Relaxed structures: ScAlNb2O8

Biaxial strain was applied to ScAlNb2O8 in the (010) plane. Positive strain is tensile. Indices refer to the conventional cell of the ordered crystal (C222). On the tetragonal axes of the simpler crystal in which Sc and Al aren't told apart, (010) is of the type {001}. The atoms and the rest of the lattice relaxed, so that the only stress is the imposed one.

ScAlNb2O8 (C222), +1.2% biaxial strain in the (010) plane, relaxed in r2SCAN (VASP):
{"group": "C222", "cell": {"a": 5.535, "b": 9.691, "c": 5.547}, "sites": [["Al", "2d", 0, 0, 0.5], ["Nb", "4k", 0.25, 0.25, 0.7453], ["O", "4g", 0, 0.2834, 0], ["O", "4h", 0, 0.2101, 0.5], ["O", "8l", 0.2395, 0.0459, 0.7354], ["Sc", "2b", 0, 0.5, 0]]}

ScAlNb2O8 (C222), +1.2% biaxial strain in the (010) plane, relaxed in PBEsol (VASP):
{"group": "C222", "cell": {"a": 5.525, "b": 9.668, "c": 5.536}, "sites": [["Al", "2b", 0, 0.5, 0], ["Nb", "4k", 0.25, 0.25, 0.7541], ["O", "4g", 0, 0.2894, 0], ["O", "4h", 0, 0.2168, 0.5], ["O", "8l", 0.2405, 0.4542, 0.7636], ["Sc", "2d", 0, 0, 0.5]]}

ScAlNb2O8 (C222), +2.4% biaxial strain in the (010) plane, relaxed in r2SCAN (VASP):
{"group": "C222", "cell": {"a": 5.6, "b": 9.559, "c": 5.613}, "sites": [["Al", "2b", 0, 0.5, 0], ["Nb", "4k", 0.25, 0.25, 0.7548], ["O", "4g", 0, 0.2901, 0], ["O", "4h", 0, 0.2189, 0.5], ["O", "8l", 0.2404, 0.4558, 0.7646], ["Sc", "2d", 0, 0, 0.5]]}

ScAlNb2O8 (C222), +2.4% biaxial strain in the (010) plane, relaxed in PBEsol (VASP):
{"group": "C222", "cell": {"a": 5.591, "b": 9.535, "c": 5.601}, "sites": [["Al", "2b", 0, 0.5, 0], ["Nb", "4k", 0.25, 0.25, 0.7541], ["O", "4g", 0, 0.2894, 0], ["O", "4h", 0, 0.219, 0.5], ["O", "8l", 0.2414, 0.456, 0.7635], ["Sc", "2d", 0, 0, 0.5]]}

ScAlNb2O8 (C222), +3.6% biaxial strain in the (010) plane, relaxed in r2SCAN (VASP):
{"group": "C222", "cell": {"a": 5.666, "b": 9.446, "c": 5.679}, "sites": [["Al", "2d", 0, 0, 0.5], ["Nb", "4k", 0.25, 0.25, 0.7452], ["O", "4g", 0, 0.2793, 0], ["O", "4h", 0, 0.2098, 0.5], ["O", "8l", 0.2413, 0.0427, 0.7355], ["Sc", "2b", 0, 0.5, 0]]}

ScAlNb2O8 (C222), +3.6% biaxial strain in the (010) plane, relaxed in PBEsol (VASP):
{"group": "C222", "cell": {"a": 5.656, "b": 9.422, "c": 5.667}, "sites": [["Al", "2b", 0, 0.5, 0], ["Nb", "4k", 0.25, 0.25, 0.7541], ["O", "4g", 0, 0.2894, 0], ["O", "4h", 0, 0.221, 0.5], ["O", "8l", 0.2422, 0.4575, 0.7635], ["Sc", "2d", 0, 0, 0.5]]}

ScAlNb2O8 (C222), +3.6% biaxial strain in the (010) plane, other dimensions held, relaxed in r2SCAN (VASP):
{"group": "C222", "cell": {"a": 5.666, "b": 9.847, "c": 5.679}, "sites": [["Al", "2b", 0, 0.5, 0], ["Nb", "4k", 0.25, 0.25, 0.755], ["O", "4g", 0, 0.2906, 0], ["O", "4h", 0, 0.2153, 0.5], ["O", "8l", 0.2396, 0.451, 0.765], ["Sc", "2d", 0, 0, 0.5]]}

ScAlNb2O8 (C222), +3.6% biaxial strain in the (010) plane, other dimensions held, relaxed in PBEsol (VASP):
{"group": "C222", "cell": {"a": 5.656, "b": 9.825, "c": 5.667}, "sites": [["Al", "2d", 0, 0, 0.5], ["Nb", "4k", 0.25, 0.25, 0.7459], ["O", "4g", 0, 0.2845, 0], ["O", "4h", 0, 0.2097, 0.5], ["O", "8l", 0.2408, 0.049, 0.7362], ["Sc", "2b", 0, 0.5, 0]]}
